Cubic Li4FeF7 from first principles

Li4FeF7 was built from Li4CoF7 (F-43m; itself made from Li4MnF7 by substitution) by replacing Co by Fe.

The geometry is from PBE (VASP, 520 eV cutoff) under symmetry constraints. Single-point runs followed with r2SCAN (GPAW). Values from the machine-learned potential SevenNet-0 follow a separate relaxation.

Computing times, on virtual CPUs of a shared server
Method | k-points | One run
PBE (VASP) | 6×6×6 | not given
r2SCAN (GPAW) | 6×6×6 | 6.1 min on 6 CPUs
SevenNet-0 | n/a | under 1 s on 1 CPU
One run is the wall time to compute the 12-atom cell from scratch, at fixed geometry with those k-points, plus any analysis of its bands, orbitals and charges, which differs between methods.

Bulk Li4FeF7 was computed with parallel spins. At its relaxed geometry under PBE, one antiparallel start ends within 15 meV per magnetic atom, so the true order is left open.

The crystal is cubic (F-43m). Its primitive cell in POSCAR format:
Li4FeF7
1.0
-2.9688 -2.9688 4.1985
0 -5.9376 0
2.9688 -2.9688 4.1985
Li F Fe
4 7 1
Direct
0.6265 0.1205 0.6265
0.6265 0.6265 0.6265
0.6265 0.6265 0.1205
0.1205 0.6265 0.6265
0.75 0.75 0.75
0.7638 0.2362 0.7638
0.2362 0.7638 0.7638
0.2362 0.2362 0.7638
0.7638 0.2362 0.2362
0.7638 0.7638 0.2362
0.2362 0.7638 0.2362
0 0 0

Li has 4 F at 1.80 to 1.89 Å; Fe has 6 F at 1.98 Å.

At 0 K, PBE finds no imaginary vibration at the zone centre.

Band gap (eV): PBE gives 1.69, r2SCAN gives 2.96
Formation energy (eV/atom): PBE gives −2.705
Spin moment per atom (μB): PBE gives 0.42, r2SCAN gives 0.42
Volume per atom (Å³): PBE gives 12.33, SevenNet-0 gives 12.57
Bulk modulus (GPa): PBE gives 55, SevenNet-0 gives 47
Shear modulus (GPa): PBE gives 17, SevenNet-0 gives 14
Debye temperature from elasticity (K): PBE gives 382, SevenNet-0 gives 344

In PBE the valence edge is mainly Fe d and F p; the conduction edge is mainly Fe d.